Relaxed structures: In3Al4As7

In In3Al4As7, every As atom was replaced by P or Sb. Each began in the structure of In3Al4As7, and the atoms and the lattice relaxed within its symmetry.

In3Al4As7 (R3m), relaxed in r2SCAN:
{"group": "R3m", "cell": {"a": 4.141, "c": 71.162}, "sites": [["Al", "3a", 0, 0, 0.0011], ["Al", "3a", 0, 0, 0.1426], ["Al", "3a", 0, 0, 0.5719], ["Al", "3a", 0, 0, 0.7132], ["As", "3a", 0, 0, 0.1082], ["As", "3a", 0, 0, 0.2491], ["As", "3a", 0, 0, 0.3905], ["As", "3a", 0, 0, 0.5375], ["As", "3a", 0, 0, 0.6786], ["As", "3a", 0, 0, 0.8198], ["As", "3a", 0, 0, 0.9668], ["In", "3a", 0, 0, 0.2862], ["In", "3a", 0, 0, 0.4276], ["In", "3a", 0, 0, 0.8569]]}

In3Al4As7 (R3m), relaxed in PBEsol:
{"group": "R3m", "cell": {"a": 4.135, "c": 70.949}, "sites": [["Al", "3a", 0, 0, 0.2867], ["Al", "3a", 0, 0, 0.4281], ["Al", "3a", 0, 0, 0.8574], ["Al", "3a", 0, 0, 0.9988], ["As", "3a", 0, 0, 0.0333], ["As", "3a", 0, 0, 0.1802], ["As", "3a", 0, 0, 0.3215], ["As", "3a", 0, 0, 0.4625], ["As", "3a", 0, 0, 0.6095], ["As", "3a", 0, 0, 0.7509], ["As", "3a", 0, 0, 0.8918], ["In", "3a", 0, 0, 0.1431], ["In", "3a", 0, 0, 0.5724], ["In", "3a", 0, 0, 0.7138]]}

In3Al4As7 (R3m), relaxed in r2SCAN+D3(BJ)-ATM:
{"group": "R3m", "cell": {"a": 4.126, "c": 70.906}, "sites": [["Al", "3a", 0, 0, 0.2868], ["Al", "3a", 0, 0, 0.4281], ["Al", "3a", 0, 0, 0.8574], ["Al", "3a", 0, 0, 0.9988], ["As", "3a", 0, 0, 0.0332], ["As", "3a", 0, 0, 0.1802], ["As", "3a", 0, 0, 0.3214], ["As", "3a", 0, 0, 0.4625], ["As", "3a", 0, 0, 0.6095], ["As", "3a", 0, 0, 0.7509], ["As", "3a", 0, 0, 0.8918], ["In", "3a", 0, 0, 0.1431], ["In", "3a", 0, 0, 0.5724], ["In", "3a", 0, 0, 0.7138]]}

In3Al4P7 (R3m), relaxed in r2SCAN:
{"group": "R3m", "cell": {"a": 3.999, "c": 68.737}, "sites": [["Al", "3a", 0, 0, 0.2869], ["Al", "3a", 0, 0, 0.4281], ["Al", "3a", 0, 0, 0.8575], ["Al", "3a", 0, 0, 0.9988], ["In", "3a", 0, 0, 0.1431], ["In", "3a", 0, 0, 0.5724], ["In", "3a", 0, 0, 0.7137], ["P", "3a", 0, 0, 0.0331], ["P", "3a", 0, 0, 0.1803], ["P", "3a", 0, 0, 0.3214], ["P", "3a", 0, 0, 0.4624], ["P", "3a", 0, 0, 0.6096], ["P", "3a", 0, 0, 0.7509], ["P", "3a", 0, 0, 0.8917]]}

In3Al4Sb7 (R3m), relaxed in r2SCAN:
{"group": "R3m", "cell": {"a": 4.48, "c": 76.889}, "sites": [["Al", "3a", 0, 0, 0.001], ["Al", "3a", 0, 0, 0.1427], ["Al", "3a", 0, 0, 0.5718], ["Al", "3a", 0, 0, 0.7134], ["In", "3a", 0, 0, 0.2861], ["In", "3a", 0, 0, 0.4278], ["In", "3a", 0, 0, 0.8569], ["Sb", "3a", 0, 0, 0.108], ["Sb", "3a", 0, 0, 0.2493], ["Sb", "3a", 0, 0, 0.3909], ["Sb", "3a", 0, 0, 0.5372], ["Sb", "3a", 0, 0, 0.6786], ["Sb", "3a", 0, 0, 0.8201], ["Sb", "3a", 0, 0, 0.9663]]}

In3Al4Sb7 (R3m), relaxed in PBEsol:
{"group": "R3m", "cell": {"a": 4.462, "c": 76.495}, "sites": [["Al", "3a", 0, 0, 0.001], ["Al", "3a", 0, 0, 0.1427], ["Al", "3a", 0, 0, 0.5719], ["Al", "3a", 0, 0, 0.7135], ["In", "3a", 0, 0, 0.2861], ["In", "3a", 0, 0, 0.4278], ["In", "3a", 0, 0, 0.8569], ["Sb", "3a", 0, 0, 0.1079], ["Sb", "3a", 0, 0, 0.2493], ["Sb", "3a", 0, 0, 0.391], ["Sb", "3a", 0, 0, 0.5371], ["Sb", "3a", 0, 0, 0.6785], ["Sb", "3a", 0, 0, 0.8201], ["Sb", "3a", 0, 0, 0.9663]]}

In3Al4Sb7 (R3m), relaxed in r2SCAN+D3(BJ)-ATM:
{"group": "R3m", "cell": {"a": 4.461, "c": 76.578}, "sites": [["Al", "3a", 0, 0, 0.2866], ["Al", "3a", 0, 0, 0.4281], ["Al", "3a", 0, 0, 0.8573], ["Al", "3a", 0, 0, 0.999], ["In", "3a", 0, 0, 0.1431], ["In", "3a", 0, 0, 0.5723], ["In", "3a", 0, 0, 0.7139], ["Sb", "3a", 0, 0, 0.0337], ["Sb", "3a", 0, 0, 0.1799], ["Sb", "3a", 0, 0, 0.3214], ["Sb", "3a", 0, 0, 0.4628], ["Sb", "3a", 0, 0, 0.6091], ["Sb", "3a", 0, 0, 0.7507], ["Sb", "3a", 0, 0, 0.892]]}

In3Al4P7 (R3m), held on the lattice of In3Al4As7, relaxed in r2SCAN:
{"group": "R3m", "cell": {"a": 4.141, "c": 71.163}, "sites": [["Al", "3a", 0, 0, 0.001], ["Al", "3a", 0, 0, 0.1424], ["Al", "3a", 0, 0, 0.5717], ["Al", "3a", 0, 0, 0.713], ["In", "3a", 0, 0, 0.2865], ["In", "3a", 0, 0, 0.4278], ["In", "3a", 0, 0, 0.8571], ["P", "3a", 0, 0, 0.1082], ["P", "3a", 0, 0, 0.2491], ["P", "3a", 0, 0, 0.3905], ["P", "3a", 0, 0, 0.5375], ["P", "3a", 0, 0, 0.6786], ["P", "3a", 0, 0, 0.8198], ["P", "3a", 0, 0, 0.9668]]}

In3Al4P7 (R3m), held on the lattice of In3Al4As7, relaxed in PBEsol:
{"group": "R3m", "cell": {"a": 4.135, "c": 70.949}, "sites": [["Al", "3a", 0, 0, 0.001], ["Al", "3a", 0, 0, 0.1424], ["Al", "3a", 0, 0, 0.5717], ["Al", "3a", 0, 0, 0.7131], ["In", "3a", 0, 0, 0.2864], ["In", "3a", 0, 0, 0.4278], ["In", "3a", 0, 0, 0.8571], ["P", "3a", 0, 0, 0.1081], ["P", "3a", 0, 0, 0.2491], ["P", "3a", 0, 0, 0.3906], ["P", "3a", 0, 0, 0.5374], ["P", "3a", 0, 0, 0.6785], ["P", "3a", 0, 0, 0.8198], ["P", "3a", 0, 0, 0.9667]]}
